Computed properties of ZnLuAlSeTe3 (P1)

This crystal was modelled from ZnInAlSeTe3 (P1) by replacing In by Lu.

How was it computed?
The geometry is from PBEsol (VASP, 500 eV cutoff). Single-point runs followed with the hybrid HSE06 (VASP). Values from the machine-learned potential MACE-MPA-0 follow a separate relaxation.

Computing times, on virtual CPUs of a shared AMD EPYC server
Method | k-points | One run
PBEsol (VASP) | 7×7×6 | 2.7 min on 8 CPUs
HSE06 (VASP) | 4×4×3 | 25 min on 16 CPUs
MACE-MPA-0 | n/a | under 1 s on 1 CPU
One run is the wall time to compute the 7-atom cell from scratch, at fixed geometry with those k-points, plus any analysis of its bands, orbitals and charges, which differs between methods.

Spin-orbit coupling is left out of the properties listed below, though the crystal holds Te.

Where are the atoms?
data_ZnLuAlSeTe3
_symmetry_space_group_name_H-M 'P1'
_symmetry_Int_Tables_number 1
_cell_length_a 5.854
_cell_length_b 5.926
_cell_length_c 7.509
_cell_angle_alpha 112.92
_cell_angle_beta 112.01
_cell_angle_gamma 90.95
loop_
_atom_site_label
_atom_site_fract_x
_atom_site_fract_y
_atom_site_fract_z
Al1 0.4835 0.4792 0.0018
Zn1 0.0024 0.9946 0.0013
Se1 0.3315 0.3799 0.2254
Lu1 0.7119 0.2527 0.4793
Te1 0.8917 0.8336 0.2523
Te2 0.1531 0.6369 0.7499
Te3 0.5941 0.0877 0.752

What is known of its stability?
At 0 K, MACE-MPA-0 finds no imaginary vibration in a supercell of 56 atoms.

What does the calculation predict?
Property | Method and value
Band gap (eV) | PBEsol gives 0.93, HSE06 gives 1.74
Formation energy (eV/atom) | PBEsol gives −0.642, MACE-MPA-0 gives −0.746
Volume per atom (Å³) | PBEsol gives 31.20, MACE-MPA-0 gives 33.12
Bulk modulus (GPa) | MACE-MPA-0 gives 26
Harmonic-mean electron mass (m_e) | PBEsol gives 0.372
Harmonic-mean hole mass (m_e) | PBEsol gives 0.76

In PBEsol the gap is indirect; the valence edge is mainly Te p.